Crystal record: K3RbAuBr2Cl (Pm)

This crystal was modelled from Rb4AuBr2Cl (P2/m) by replacing 75% of the Rb by K in an ordered pattern.

r2SCAN: meta-GGA DFT (VASP), gave the structure
PBEsol: plane-wave DFT (VASP), relaxed for itself
PET-OMAD-S: machine-learned potential, relaxed for itself

Computing times, on virtual CPUs of a shared Intel Xeon server
Method | k-points | One run
r2SCAN (VASP) | 4×6×4 | not given
PBEsol (VASP) | 4×6×4 | not given
HLE17 (VASP) | 4×6×4 | not given
MN12-SX (VASP) | 2×3×2 | not given
HSE06 (Quantum ESPRESSO) | 2×3×2 | 4.6 min on 16 CPUs
PET-OMAD-S | n/a | under 1 s on 1 CPU
One run is the wall time to compute the 8-atom cell from scratch, at fixed geometry with those k-points, plus any analysis of its bands, orbitals and charges, which differs between methods.

The formation energy's elemental references include the Br2 molecule.

data_K3RbAuBr2Cl
_symmetry_space_group_name_H-M 'Pm'
_symmetry_Int_Tables_number 6
_cell_length_a 8.118
_cell_length_b 4.666
_cell_length_c 8.151
_cell_angle_alpha 90
_cell_angle_beta 109.36
_cell_angle_gamma 90
loop_
_atom_site_label
_atom_site_fract_x
_atom_site_fract_y
_atom_site_fract_z
Cl1 0.0083 0.5 0.5086
Br1 0.4907 0.5 0.9917
Br2 0.496 0 0.5039
K1 0.2426 0 0.7403
Rb1 0.7582 0 0.258
K2 0.2495 0.5 0.2579
K3 0.7505 0.5 0.7432
Au1 0.0042 0 0.9962

Property | Method and value
Band gap (eV) | r2SCAN gives 3.59, PBEsol gives 3.25
Formation energy (eV/atom) | r2SCAN gives −1.648, PBEsol gives −1.420, PET-OMAD-S gives −1.408
Volume per atom (Å³) | r2SCAN gives 36.41, PBEsol gives 35.48, PET-OMAD-S gives 35.48
Bulk modulus (GPa) | r2SCAN gives 15, PBEsol gives 15, PET-OMAD-S gives 15
Harmonic-mean electron mass (m_e) | r2SCAN gives 0.689, PBEsol gives 0.687
Shear modulus (GPa) | r2SCAN gives 8, PBEsol gives 7, PET-OMAD-S gives 8

In r2SCAN the gap is direct; the valence edge is mainly Au s; the conduction edge is mainly Au p.

At 0 K, PBEsol finds no imaginary vibration at the zone centre.